Crystal record: Pb6SSe5 (P2/m)

The starting structure is that of PbSe (Fm-3m), with 1/6 of the Se replaced by S in one ordered arrangement.

The geometry is from PBE (VASP, 450 eV cutoff) under symmetry constraints. Values from the machine-learned potential SevenNet-0 follow a separate relaxation.

Computing times, on virtual CPUs of a shared server
Method | k-points | One run
PBE (VASP) | 3×6×2 | 3.9 min on 2 CPUs
r2SCAN (VASP) | 3×6×2 | 4.7 min on 8 CPUs
HSEsol (VASP) | 2×3×1 | 5.5 min on 1 CPU
SevenNet-0 | n/a | under 1 s on 1 CPU
One run is the wall time to compute the 12-atom cell from scratch, at fixed geometry with those k-points, plus any analysis of its bands, orbitals and charges, which differs between methods.

The formation energy's elemental references include the S8 molecule.

The crystal is monoclinic (P2/m). Its primitive cell in POSCAR format:
Pb6SSe5
1.0
7.5766 0 0.0039
0 4.3716 0
0.0055 0 10.7119
S Se Pb
1 5 6
Direct
0 0 0.5
0.6669 0 0.8296
0.1665 0.5 0.8331
0.8335 0.5 0.1669
0.5 0.5 0.5
0.3331 0 0.1704
0 0 0
0.5 0.5 0
0.328 0 0.6638
0.1617 0.5 0.339
0.8383 0.5 0.661
0.672 0 0.3362

Property | PBE | SevenNet-0
Formation energy (eV/atom) | −0.563 | −0.568
Bulk modulus (GPa) | 48 | 43
Shear modulus (GPa) | 28 | 19

The polar vibrations of monochalcogenides of Ge, Sn or Pb are sensitive to the pseudopotential, the basis and, with a narrow gap or none, the k-mesh. Under one functional, two programs can differ on them by tens of cm⁻¹, and even on whether the cell is stable, so a difference between methods needn't come from the functional. At 0 K, PBE finds no imaginary vibration at the zone centre.